Relaxed structures: Al2MnWO8

Films of Al2MnWO8 were cut with (010) or (100) faces. Each has the bulk's composition, and bare surfaces. Indices refer to the conventional cell of the ordered crystal (Cmmm). The in-plane lattice was held at the bulk's, and all atoms relaxed.

Al2MnWO8 (Cmmm), spin-polarized, relaxed in PBEsol:
{"group": "Cmmm", "cell": {"a": 6.222, "b": 6.49, "c": 5.706}, "sites": [["Al", "4l", 0, 0.5, 0.2419], ["Mn", "2a", 0, 0, 0], ["O", "4g", 0.1996, 0.5, 0], ["O", "4h", 0.1918, 0.5, 0.5], ["O", "8n", 0, 0.1959, 0.2513], ["W", "2d", 0, 0, 0.5]]}

Al2MnWO8 (Cmmm), spin-polarized, relaxed in r2SCAN+rVV10:
{"group": "Cmmm", "cell": {"a": 6.204, "b": 6.446, "c": 5.722}, "sites": [["Al", "4l", 0, 0.5, 0.2415], ["Mn", "2a", 0, 0, 0], ["O", "4g", 0.1989, 0.5, 0], ["O", "4h", 0.192, 0.5, 0.5], ["O", "8n", 0, 0.1965, 0.2518], ["W", "2d", 0, 0, 0.5]]}

The (010) surface of Al2MnWO8 (Cmmm), 9.7 Å film, spin-polarized, relaxed in r2SCAN:
36
Lattice="5.7277 0 0 0 6.215 0 0 0 22.0334" pbc="T T F"
O 1.401 3.108 6.535
O 4.327 3.108 6.535
W 2.864 3.108 7.576
O 0 1.191 7.693
O 2.864 1.154 7.675
O 0 5.024 7.693
O 2.864 5.061 7.675
Mn 0 3.108 7.839
Al 1.394 0 7.915
Al 4.334 0 7.915
O 1.459 3.108 9.05
O 4.269 3.108 9.05
O 1.437 0 9.758
O 4.291 0 9.758
Mn 0 0 11.017
W 2.864 0 11.017
O 0 1.86 11.017
O 2.864 1.891 11.017
Al 1.391 3.108 11.017
Al 4.337 3.108 11.017
O 2.864 4.324 11.017
O 0 4.355 11.017
O 1.437 0 12.275
O 4.291 0 12.275
O 1.459 3.108 12.984
O 4.269 3.108 12.984
Al 1.394 0 14.118
Al 4.334 0 14.118
Mn 0 3.108 14.194
O 0 1.191 14.341
O 0 5.024 14.341
O 2.864 1.154 14.358
O 2.864 5.061 14.358
W 2.864 3.108 14.457
O 1.401 3.108 15.498
O 4.327 3.108 15.498

The (010) surface of Al2MnWO8 (Cmmm), 9.7 Å film, spin-polarized, relaxed in PBEsol:
36
Lattice="5.7059 0 0 0 6.2222 0 0 0 22.0334" pbc="T T F"
O 1.387 3.111 6.529
O 4.319 3.111 6.529
W 2.853 3.111 7.576
O 0 1.198 7.68
O 2.853 1.156 7.661
O 0 5.025 7.68
O 2.853 5.066 7.661
Mn 0 3.111 7.828
Al 1.389 0 7.904
Al 4.317 0 7.904
O 1.452 3.111 9.044
O 4.253 3.111 9.044
O 1.428 0 9.754
O 4.278 0 9.754
Mn 0 0 11.017
W 2.853 0 11.017
O 0 1.857 11.017
O 2.853 1.895 11.017
Al 1.388 3.111 11.017
Al 4.318 3.111 11.017
O 2.853 4.327 11.017
O 0 4.366 11.017
O 1.428 0 12.279
O 4.278 0 12.279
O 1.452 3.111 12.99
O 4.253 3.111 12.99
Al 1.389 0 14.13
Al 4.317 0 14.13
Mn 0 3.111 14.205
O 0 1.198 14.354
O 2.853 1.156 14.372
O 0 5.025 14.354
O 2.853 5.066 14.372
W 2.853 3.111 14.458
O 1.387 3.111 15.505
O 4.319 3.111 15.505

The (010) surface of Al2MnWO8 (Cmmm), 9.7 Å film, spin-polarized, relaxed in r2SCAN+rVV10:
36
Lattice="5.7217 0 0 0 6.2037 0 0 0 22.0334" pbc="T T F"
O 1.398 3.102 6.545
O 4.324 3.102 6.545
W 2.861 3.102 7.586
O 0 1.19 7.701
O 2.861 1.152 7.684
O 0 5.013 7.701
O 2.861 5.052 7.684
Mn 0 3.102 7.847
Al 1.392 0 7.921
Al 4.33 0 7.921
O 1.458 3.102 9.058
O 4.264 3.102 9.058
O 1.434 0 9.76
O 4.288 0 9.76
Mn 0 0 11.017
W 2.861 0 11.017
O 0 1.856 11.017
O 2.861 1.888 11.017
Al 1.389 3.102 11.017
Al 4.332 3.102 11.017
O 0 4.348 11.017
O 2.861 4.315 11.017
O 1.434 0 12.274
O 4.288 0 12.274
O 1.458 3.102 12.976
O 4.264 3.102 12.976
Al 1.392 0 14.112
Al 4.33 0 14.112
Mn 0 3.102 14.186
O 0 1.19 14.333
O 2.861 1.152 14.349
O 0 5.013 14.333
O 2.861 5.052 14.349
W 2.861 3.102 14.447
O 1.398 3.102 15.489
O 4.324 3.102 15.489

The (100) surface of Al2MnWO8 (Cmmm), 9.3 Å film, spin-polarized, relaxed in PBEsol:
36
Lattice="5.7059 0 0 0 6.4904 0 0 0 21.7062" pbc="T T F"
O 0 0 6.483
O 2.853 0 6.503
O 1.48 2.024 7.493
O 4.226 2.024 7.493
O 1.48 4.467 7.493
O 4.226 4.467 7.493
Al 1.413 0 7.556
Al 4.293 0 7.556
Mn 0 3.245 7.71
W 2.853 3.245 7.878
O 0 0 8.951
O 2.853 0 8.955
O 0 3.245 9.6
O 2.853 3.245 9.679
Mn 0 0 10.853
W 2.853 0 10.853
O 1.436 1.301 10.853
O 4.27 1.301 10.853
Al 1.315 3.245 10.853
Al 4.391 3.245 10.853
O 1.436 5.189 10.853
O 4.27 5.189 10.853
O 2.853 3.245 12.027
O 0 3.245 12.106
O 0 0 12.755
O 2.853 0 12.751
W 2.853 3.245 13.828
Mn 0 3.245 13.996
Al 1.413 0 14.15
Al 4.293 0 14.15
O 1.48 2.024 14.213
O 4.226 2.024 14.213
O 1.48 4.467 14.213
O 4.226 4.467 14.213
O 0 0 15.224
O 2.853 0 15.203
